Relaxed structures from a DFT study of interstitial Ar in Ge (Fd-3m)

They can include metastable forms and reference structures, such as a clean host or a free molecule. Learned potentials proposed many of the starting structures, and made any amorphous part.

A periodic cell (ArGe54), relaxed in r2SCAN:
55
Lattice="8.5147 -8.5147 0 8.5147 0 8.5147 0 -8.5147 8.5147" pbc="T T T"
Ge 7.803 -6.383 2.129
Ge 4.97 -3.55 2.129
Ge 2.063 -0.777 2.057
Ge 3.545 -4.965 3.55
Ge 9.224 -10.644 3.575
Ge 6.389 -7.808 3.55
Ge 7.8 -9.221 4.972
Ge 4.967 -6.387 4.956
Ge 10.579 -6.397 4.961
Ge 2.132 -3.553 4.972
Ge 7.803 -3.551 4.964
Ge 4.958 -0.773 4.962
Ge 9.236 -13.478 6.4
Ge 12.058 -10.655 6.399
Ge 6.389 -10.633 6.399
Ge 3.549 -7.805 6.386
Ge 9.212 -7.811 6.4
Ge 6.385 -4.968 6.387
Ge 7.805 -12.062 7.805
Ge 4.97 -9.221 7.793
Ge 10.641 -9.227 7.806
Ge 2.133 -6.384 7.793
Ge 7.799 -6.391 7.795
Ge 4.962 -3.554 7.795
Ge 13.481 -6.386 7.862
Ge 10.589 -3.492 7.855
Ge 7.86 -0.764 7.856
Ge 9.225 -16.304 9.227
Ge 6.39 -13.478 9.244
Ge 12.057 -13.479 9.208
Ge 3.564 -10.644 9.226
Ge 9.224 -10.644 9.238
Ge 14.884 -10.643 9.225
Ge 6.389 -7.812 9.208
Ge 12.059 -7.81 9.242
Ge 9.225 -4.984 9.225
Ge 10.646 -12.067 10.644
Ge 7.8 -9.222 10.644
Ge 13.478 -9.223 10.642
Ge 4.966 -6.388 10.568
Ge 10.645 -6.391 10.643
Ge 7.872 -3.481 10.57
Ge 11.956 -16.426 11.957
Ge 15.007 -13.376 11.953
Ge 9.208 -13.478 12.069
Ge 6.39 -10.661 12.069
Ge 12.058 -10.626 12.067
Ge 9.24 -7.81 12.068
Ar 13.482 -14.9 13.465
Ge 13.489 -12 13.473
Ge 10.645 -9.222 13.476
Ge 7.868 -6.377 13.474
Ge 9.224 -10.642 14.896
Ge 14.995 -16.41 15.001
Ge 11.969 -13.389 14.999

A periodic cell (ArGe128), relaxed in r2SCAN:
129
Lattice="11.353 -11.353 0 11.353 0 11.353 0 -11.353 11.353" pbc="T T T"
Ge 10.65 -9.225 2.141
Ge 7.805 -6.38 2.141
Ge 4.966 -3.551 2.127
Ge 2.127 -0.711 2.127
Ge 12.06 -13.48 3.548
Ge 3.548 -4.969 3.548
Ge 9.223 -10.643 3.552
Ge 6.386 -7.805 3.552
Ge 4.891 -0.786 4.884
Ge 10.642 -12.062 4.969
Ge 7.805 -9.225 4.973
Ge 13.47 -9.226 4.962
Ge 4.968 -6.388 4.97
Ge 10.643 -6.387 4.972
Ge 7.804 -3.559 4.962
Ge 2.13 -3.547 4.965
Ge 12.081 -16.301 6.387
Ge 9.225 -13.478 6.388
Ge 14.883 -13.499 6.387
Ge 6.384 -10.646 6.388
Ge 12.059 -10.645 6.387
Ge 3.55 -7.804 6.387
Ge 9.223 -7.805 6.391
Ge 6.384 -4.97 6.387
Ge 10.653 -14.891 7.805
Ge 7.806 -12.063 7.809
Ge 13.472 -12.072 7.806
Ge 4.968 -9.225 7.807
Ge 10.643 -9.227 7.808
Ge 16.237 -9.227 7.804
Ge 2.14 -6.377 7.805
Ge 7.804 -6.387 7.809
Ge 13.473 -6.382 7.806
Ge 4.958 -3.559 7.806
Ge 10.647 -3.557 7.806
Ge 7.804 -0.793 7.805
Ge 12.091 -19.145 9.231
Ge 9.235 -16.29 9.23
Ge 14.897 -16.316 9.228
Ge 6.386 -13.48 9.226
Ge 12.064 -13.484 9.229
Ge 17.727 -13.51 9.231
Ge 14.872 -10.654 9.23
Ge 3.549 -10.643 9.226
Ge 9.224 -10.644 9.228
Ge 6.384 -7.805 9.227
Ge 12.06 -7.806 9.226
Ge 9.223 -4.968 9.226
Ge 10.638 -17.744 10.643
Ge 7.808 -14.893 10.649
Ge 4.968 -12.062 10.643
Ge 10.645 -12.065 10.645
Ge 16.325 -12.057 10.643
Ge 2.137 -9.221 10.649
Ge 7.803 -9.227 10.645
Ge 13.474 -9.228 10.649
Ge 4.965 -6.385 10.644
Ge 10.641 -6.39 10.643
Ge 7.802 -3.556 10.649
Ge 13.48 -3.55 10.645
Ge 13.481 -14.901 10.653
Ge 19.16 -9.225 10.725
Ge 16.246 -6.312 10.716
Ge 10.719 -0.785 10.717
Ge 12.08 -21.991 12.079
Ge 9.23 -19.151 12.094
Ge 14.898 -19.155 12.063
Ge 6.391 -16.303 12.078
Ge 12.058 -16.324 12.063
Ge 17.736 -16.318 12.063
Ge 3.547 -13.481 12.06
Ge 9.227 -13.483 12.064
Ge 14.905 -13.477 12.063
Ge 20.571 -13.498 12.078
Ge 6.383 -10.645 12.062
Ge 12.064 -10.646 12.064
Ge 17.733 -10.649 12.094
Ge 9.222 -7.806 12.06
Ge 14.884 -7.811 12.078
Ge 12.058 -4.97 12.061
Ge 13.481 -17.738 13.486
Ge 10.646 -14.902 13.486
Ge 16.317 -14.902 13.485
Ge 7.807 -12.069 13.473
Ge 13.482 -12.066 13.485
Ge 19.158 -12.069 13.494
Ge 4.961 -9.222 13.473
Ge 10.649 -9.226 13.472
Ge 16.314 -9.225 13.494
Ge 7.804 -6.381 13.471
Ge 13.484 -6.386 13.479
Ge 10.644 -3.546 13.479
Ge 14.88 -21.99 14.879
Ge 12.061 -19.156 14.903
Ge 17.73 -19.148 14.871
Ge 9.226 -16.32 14.903
Ge 14.902 -16.322 14.906
Ge 20.57 -16.299 14.878
Ge 6.391 -13.502 14.878
Ge 12.059 -13.479 14.906
Ge 17.735 -13.482 14.902
Ge 9.233 -10.651 14.871
Ge 14.899 -10.645 14.902
Ge 12.083 -7.811 14.878
Ge 7.806 -9.223 16.235
Ge 10.722 -6.308 16.235
Ge 16.323 -17.743 16.326
Ge 13.481 -14.902 16.321
Ge 19.159 -14.889 16.315
Ge 10.64 -12.059 16.326
Ge 16.318 -12.064 16.322
Ge 13.493 -9.223 16.314
Ge 17.628 -22.107 17.626
Ge 20.69 -19.045 17.625
Ge 14.87 -19.152 17.73
Ge 12.062 -16.319 17.741
Ge 17.732 -16.289 17.73
Ge 9.23 -13.512 17.73
Ge 14.898 -13.483 17.74
Ge 12.092 -10.649 17.73
Ar 19.16 -20.577 19.15
Ge 19.161 -17.656 19.156
Ge 16.316 -14.892 19.159
Ge 13.49 -12.067 19.159
Ge 10.728 -9.222 19.158
Ge 14.882 -16.301 20.571
Ge 12.08 -13.501 20.572
Ge 20.685 -22.104 20.684
Ge 17.632 -19.051 20.683

A periodic cell (ArGe54), relaxed in HSE06:
55
Lattice="8.5147 -8.5147 0 8.5147 0 8.5147 0 -8.5147 8.5147" pbc="T T T"
Ge 7.803 -6.383 2.129
Ge 4.97 -3.55 2.129
Ge 2.063 -0.777 2.057
Ge 3.545 -4.965 3.55
Ge 9.224 -10.644 3.575
Ge 6.389 -7.808 3.55
Ge 7.8 -9.221 4.972
Ge 4.967 -6.387 4.956
Ge 10.579 -6.397 4.961
Ge 2.132 -3.553 4.972
Ge 7.803 -3.551 4.964
Ge 4.958 -0.773 4.962
Ge 9.236 -13.478 6.4
Ge 12.058 -10.655 6.399
Ge 6.389 -10.633 6.399
Ge 3.549 -7.805 6.386
Ge 9.212 -7.811 6.4
Ge 6.385 -4.968 6.387
Ge 7.805 -12.062 7.805
Ge 4.97 -9.221 7.793
Ge 10.641 -9.227 7.806
Ge 2.133 -6.384 7.793
Ge 7.799 -6.391 7.795
Ge 4.962 -3.554 7.795
Ge 13.481 -6.386 7.862
Ge 10.589 -3.492 7.855
Ge 7.86 -0.764 7.856
Ge 9.225 -16.304 9.227
Ge 6.39 -13.478 9.244
Ge 12.057 -13.479 9.208
Ge 3.564 -10.644 9.226
Ge 9.224 -10.644 9.238
Ge 14.884 -10.643 9.225
Ge 6.389 -7.812 9.208
Ge 12.059 -7.81 9.242
Ge 9.225 -4.984 9.225
Ge 10.646 -12.067 10.644
Ge 7.8 -9.222 10.644
Ge 13.478 -9.223 10.642
Ge 4.966 -6.388 10.568
Ge 10.645 -6.391 10.643
Ge 7.872 -3.481 10.57
Ge 11.956 -16.426 11.957
Ge 15.007 -13.376 11.953
Ge 9.208 -13.478 12.069
Ge 6.39 -10.661 12.069
Ge 12.058 -10.626 12.067
Ge 9.24 -7.81 12.068
Ar 13.482 -14.9 13.465
Ge 13.489 -12 13.473
Ge 10.645 -9.222 13.476
Ge 7.868 -6.377 13.474
Ge 9.224 -10.642 14.896
Ge 14.995 -16.41 15.001
Ge 11.969 -13.389 14.999

A periodic cell (ArGe54), relaxed in DD-RSH-CAM:
55
Lattice="8.5147 -8.5147 0 8.5147 0 8.5147 0 -8.5147 8.5147" pbc="T T T"
Ge 7.803 -6.383 2.129
Ge 4.97 -3.55 2.129
Ge 2.063 -0.777 2.057
Ge 3.545 -4.965 3.55
Ge 9.224 -10.644 3.575
Ge 6.389 -7.808 3.55
Ge 7.8 -9.221 4.972
Ge 4.967 -6.387 4.956
Ge 10.579 -6.397 4.961
Ge 2.132 -3.553 4.972
Ge 7.803 -3.551 4.964
Ge 4.958 -0.773 4.962
Ge 9.236 -13.478 6.4
Ge 12.058 -10.655 6.399
Ge 6.389 -10.633 6.399
Ge 3.549 -7.805 6.386
Ge 9.212 -7.811 6.4
Ge 6.385 -4.968 6.387
Ge 7.805 -12.062 7.805
Ge 4.97 -9.221 7.793
Ge 10.641 -9.227 7.806
Ge 2.133 -6.384 7.793
Ge 7.799 -6.391 7.795
Ge 4.962 -3.554 7.795
Ge 13.481 -6.386 7.862
Ge 10.589 -3.492 7.855
Ge 7.86 -0.764 7.856
Ge 9.225 -16.304 9.227
Ge 6.39 -13.478 9.244
Ge 12.057 -13.479 9.208
Ge 3.564 -10.644 9.226
Ge 9.224 -10.644 9.238
Ge 14.884 -10.643 9.225
Ge 6.389 -7.812 9.208
Ge 12.059 -7.81 9.242
Ge 9.225 -4.984 9.225
Ge 10.646 -12.067 10.644
Ge 7.8 -9.222 10.644
Ge 13.478 -9.223 10.642
Ge 4.966 -6.388 10.568
Ge 10.645 -6.391 10.643
Ge 7.872 -3.481 10.57
Ge 11.956 -16.426 11.957
Ge 15.007 -13.376 11.953
Ge 9.208 -13.478 12.069
Ge 6.39 -10.661 12.069
Ge 12.058 -10.626 12.067
Ge 9.24 -7.81 12.068
Ar 13.482 -14.9 13.465
Ge 13.489 -12 13.473
Ge 10.645 -9.222 13.476
Ge 7.868 -6.377 13.474
Ge 9.224 -10.642 14.896
Ge 14.995 -16.41 15.001
Ge 11.969 -13.389 14.999
